Relaxed structures: FeTi2Si2

In FeTi2Si2, a fraction x of the Fe atoms was replaced by Cu. Every composition used one cell of 10 atoms with 2 of these sites, and the atoms and the lattice relaxed.

FeCuTi4Si4 (Cm), relaxed in PBEsol (GPAW):
{"group": "Cm", "cell": {"a": 9.435, "b": 3.73, "c": 8.907, "beta": 117.62}, "sites": [["Cu", "2a", 0.2172, 0.5, 0.3563], ["Fe", "2a", 0.2853, 0, 0.6314], ["Si", "2a", 0.0221, 0.5, 0.8822], ["Si", "2a", 0.1459, 0.5, 0.5821], ["Si", "2a", 0.3649, 0, 0.4253], ["Si", "2a", 0.4685, 0, 0.1174], ["Ti", "2a", 0.0029, 0, 0.3327], ["Ti", "2a", 0.1833, 0, 0.0966], ["Ti", "2a", 0.3134, 0.5, 0.8998], ["Ti", "2a", 0.4964, 0.5, 0.6762]]}

CuTi2Si2 (C2/m), relaxed in PBEsol (GPAW):
{"group": "C2/m", "cell": {"a": 9.49, "b": 3.693, "c": 8.985, "beta": 117.16}, "sites": [["Cu", "4i", 0.2092, 0.5, 0.3444], ["Si", "4i", 0.0339, 0.5, 0.8892], ["Si", "4i", 0.1393, 0.5, 0.5692], ["Ti", "4i", 0.009, 0, 0.6766], ["Ti", "4i", 0.1895, 0, 0.1024]]}
